CaAgF3 (R3c)

The starting structure is a calculated one, made by putting other elements into a structure from the Materials Project or the Crystallography Open Database and relaxing it with the learned potential PET-OMat.

Structure relaxed by HSE06 in a DFT program. Also run on that structure: the hybrid HISS. Relaxed separately: r2SCAN and the machine-learned potential SevenNet-l3i5.

Computing times, on virtual CPUs of a shared AMD EPYC server
Method | k-points | One run
HSE06 | 5×5×5 | 1.9 min on 2 CPUs
r2SCAN | 5×5×5 | 39 s on 1 CPU
HISS | 3×3×3 | 76 s on 1 CPU
SevenNet-l3i5 | n/a | under 1 s on 1 CPU
One run is the wall time to compute the 10-atom cell from scratch, at fixed geometry with those k-points, plus any analysis of its bands, orbitals and charges, which differs between methods. Semilocal runs correct the energies, forces and stresses of HISS for a coarse k-mesh, and a single run's time leaves them out.

HISS is a doubly range-separated hybrid on PBE, with exact exchange only at middle range.

The crystal is trigonal (R3c). Its primitive cell in fractional coordinates:
a, b, c = 6.182, 6.182, 6.182 Å; α, β, γ = 58.1°, 58.1°, 58.1°
F 0.5881 0.9535 0.3621
F 0.3621 0.5881 0.9535
F 0.9535 0.3621 0.5881
F 0.0881 0.8621 0.4535
F 0.8621 0.4535 0.0881
F 0.4535 0.0881 0.8621
Ca 0.2257 0.2257 0.2257
Ca 0.7257 0.7257 0.7257
Ag 0.9982 0.9982 0.9982
Ag 0.4982 0.4982 0.4982

Ca has 6 F at 2.25 to 2.27 Å; Ag has 6 F at 2.37 to 2.76 Å.

At 0 K, PBEsol in a DFT program finds no imaginary vibration at the zone centre.

Property | Method and value
Band gap (eV) | HSE06 gives 4.36, r2SCAN gives 2.81, HISS gives 5.31
Formation energy (eV/atom) | HSE06 gives −2.840, r2SCAN gives −2.936, SevenNet-l3i5 gives −2.753
Volume per atom (Å³) | HSE06 gives 15.98, r2SCAN gives 15.49, SevenNet-l3i5 gives 16.39
Bulk modulus (GPa) | SevenNet-l3i5 gives 57
Harmonic-mean electron mass (m_e) | r2SCAN gives 0.567, HISS gives 0.587
Shear modulus (GPa) | SevenNet-l3i5 gives 17

In HSE06 the gap is indirect. r2SCAN+D4 in a DFT program has no result, as its dispersion term jumps near this geometry.